Relaxed structures: Mn2CrGeS6

One point defect at a time was put into Mn2CrGeS6: S vacancy (site 2 of 2); Cr-on-Mn antisite (site 1 of 2); Ge interstitial. The perfect cell has 30 atoms. Its lattice was held, and the atoms relaxed.

A neutral S vacancy (site 2 of 2) in Mn2CrGeS6 (R3), 30-atom cell, spin-polarized, relaxed in PBEsol:
29
Lattice="2.9378 5.0884 0 -5.8756 0 0 0 0 15.6799" pbc="T T T"
Mn -2.884 5.055 0.061
S -0.704 1.757 1.205
S 1.827 3.499 1.194
S -0.942 4.83 1.185
Ge -2.879 1.678 2.225
Mn 0.07 3.384 2.686
S -2.036 0.017 3.886
S -4.764 1.713 3.897
S -1.871 3.333 3.863
Cr 2.907 5.088 4.968
Mn -2.881 1.745 5.29
S -3.799 3.507 6.445
S -0.941 1.541 6.472
Ge -0.499 4.041 6.927
Mn 2.846 5.082 7.936
S 0.919 1.728 8.932
S 0.837 4.929 8.908
S -1.869 3.427 8.974
Cr -2.972 1.636 10.088
Mn -0.005 3.327 10.365
S -3.677 0.026 11.606
S -1.15 1.783 11.568
S -3.95 3.124 11.592
Ge -2.922 5.048 12.578
Mn -2.908 1.655 13.12
S -4.864 1.52 14.248
S -2.032 3.42 14.248
S -1.8 0.031 14.263
Cr 0.047 3.352 15.333

A neutral Cr-on-Mn antisite (site 1 of 2) in Mn2CrGeS6 (R3), 30-atom cell, spin-polarized, relaxed in PBEsol:
30
Lattice="2.9378 5.0884 0 -5.8756 0 0 0 0 15.6799" pbc="T T T"
Cr 0 0 0.028
S -0.771 1.825 1.175
S 1.743 3.508 1.175
S -0.972 4.844 1.175
Ge -2.938 1.696 2.166
Mn 0 3.392 2.72
S -2.079 0.068 3.814
S -4.777 1.767 3.814
S -1.957 3.254 3.814
Cr 0 0 4.873
Mn -2.938 1.696 5.298
S -4.107 0.137 6.396
S -1.003 1.463 6.396
S -3.703 3.488 6.396
Ge 0 3.392 7.379
Mn 0 0 7.9
S 0.861 1.76 9.011
S -1.845 3.463 9.011
S 0.983 4.955 9.011
Cr -2.938 1.696 10.066
Mn 0 3.392 10.481
S -3.712 0.096 11.588
S -1.165 1.826 11.588
S -3.936 3.167 11.588
Ge 0 0 12.596
Mn -2.938 1.696 13.065
S -1.866 0.061 14.206
S -4.89 1.585 14.206
S -2.058 3.442 14.206
Cr 0 3.392 15.295

A neutral Cr-on-Mn antisite (site 1 of 2) in Mn2CrGeS6 (R3), 30-atom cell, spin-polarized, relaxed in r2SCAN (doubtful):
30
Lattice="3.0726 5.322 0 -6.1453 0 0 0 0 16.5269" pbc="T T T"
S -0.873 1.885 1.198
S 1.877 3.624 1.198
S -1.004 5.135 1.198
Ge -3.073 1.774 2.248
Mn 0 3.548 2.836
S -2.1 0.132 4
S -4.981 1.753 4
S -2.137 3.437 4
Cr 0 0 5.139
Mn -3.073 1.774 5.497
S -4.288 0.086 6.716
S -1.003 1.565 6.716
S -3.927 3.671 6.716
Ge 0 3.548 7.773
Mn 0 0 8.348
S 0.974 1.901 9.511
S -1.913 3.528 9.511
S 0.939 5.215 9.511
Cr -3.073 1.774 10.656
Mn 0 3.548 11.009
S -3.925 0.12 12.229
S -1.214 1.863 12.229
S -4.079 3.339 12.229
Ge 0 0 13.273
Mn -3.073 1.774 13.925
S 0.895 1.653 15.02
S -2.088 3.721 15.02
S 1.194 5.27 15.02
Cr 0 3.548 16.173
Cr 0 0 16.523

A neutral Ge interstitial in Mn2CrGeS6 (R3), 30-atom cell, spin-polarized, relaxed in PBEsol:
31
Lattice="2.9378 5.0884 0 -5.8756 0 0 0 0 15.6799" pbc="T T T"
S -0.736 1.752 1.13
S 1.877 3.479 1.13
S -0.925 4.878 1.13
Mn 0.072 3.369 2.645
Ge -2.866 1.673 2.66
S -4.822 1.778 3.923
S -1.797 3.315 3.923
S 0.959 5.015 3.923
Cr -2.866 5.066 4.984
Mn -2.866 1.673 5.381
S -4.029 0.134 6.473
S -0.951 1.435 6.473
S -3.617 3.45 6.473
Ge 0.072 3.369 7.404
Mn -2.866 5.066 7.946
S 0.921 1.738 9.032
S -1.766 3.45 9.032
S 1.061 4.921 9.032
Cr -2.866 1.673 10.03
Mn 0.072 3.369 10.483
S -3.605 0.101 11.571
S -1.135 1.819 11.571
S -3.858 3.1 11.571
Ge -2.866 5.066 12.324
Mn -2.866 1.673 13.093
S -4.946 1.548 14.091
S -1.935 3.537 14.091
S 1.221 5.023 14.091
Cr 0.072 3.369 15.271
Ge -2.866 1.673 15.523
Mn -2.866 5.066 15.629

A neutral Ge interstitial in Mn2CrGeS6 (R3), 30-atom cell, spin-polarized, relaxed in r2SCAN (doubtful):
31
Lattice="3.0726 5.322 0 -6.1453 0 0 0 0 16.5269" pbc="T T T"
S -0.877 1.836 1.189
S 2.013 3.544 1.189
S -0.91 5.193 1.189
Ge -2.997 1.75 2.871
Mn 0.075 3.524 2.865
S -2.023 0.019 4.164
S -4.984 1.772 4.164
S -1.985 3.459 4.164
Cr -2.997 5.298 5.272
Mn -2.997 1.75 5.744
S -4.235 0.026 6.817
S -0.885 1.541 6.817
S -3.872 3.684 6.817
Ge 0.075 3.524 7.817
Mn -2.997 5.298 8.345
S 1.038 1.845 9.449
S -1.86 3.53 9.449
S 1.048 5.198 9.449
Cr -2.997 1.75 10.517
Mn 0.075 3.524 10.932
S -3.902 0.101 12.067
S -1.116 1.791 12.067
S -3.973 3.359 12.067
Ge -2.997 5.298 13.059
Mn -2.997 1.75 13.569
S -5.048 1.733 15.016
S -1.986 3.535 15.016
S 1.116 5.304 15.016
Cr 0.075 3.524 16.239
Ge -2.997 1.75 16.415
Mn -2.997 5.298 16.439
